Relaxed structures: LiCl

A uniaxial stress strained LiCl along [001]. Positive strain is tensile. The atoms and the rest of the lattice relaxed, so that the only stress is the imposed one.

LiCl (Fm-3m), -1.6% uniaxial strain along [001], relaxed in PBEsol (VASP):
{"group": "I4/mmm", "cell": {"a": 3.593, "c": 4.98}, "sites": [["Cl", "2b", 0, 0, 0.5], ["Li", "2a", 0, 0, 0]]}

LiCl (Fm-3m), -0.8% uniaxial strain along [001], relaxed in PBEsol (VASP):
{"group": "I4/mmm", "cell": {"a": 3.586, "c": 5.021}, "sites": [["Cl", "2b", 0, 0, 0.5], ["Li", "2a", 0, 0, 0]]}

LiCl (Fm-3m), +0.8% uniaxial strain along [001], relaxed in PBEsol (VASP):
{"group": "I4/mmm", "cell": {"a": 3.572, "c": 5.102}, "sites": [["Cl", "2b", 0, 0, 0.5], ["Li", "2a", 0, 0, 0]]}

LiCl (Fm-3m), +1.6% uniaxial strain along [001], relaxed in PBEsol (VASP):
{"group": "I4/mmm", "cell": {"a": 3.565, "c": 5.142}, "sites": [["Cl", "2b", 0, 0, 0.5], ["Li", "2a", 0, 0, 0]]}

LiCl (Fm-3m), +1.6% uniaxial strain along [001], other dimensions held, relaxed in PBEsol (VASP):
{"group": "I4/mmm", "cell": {"a": 3.579, "c": 5.142}, "sites": [["Cl", "2b", 0, 0, 0.5], ["Li", "2a", 0, 0, 0]]}
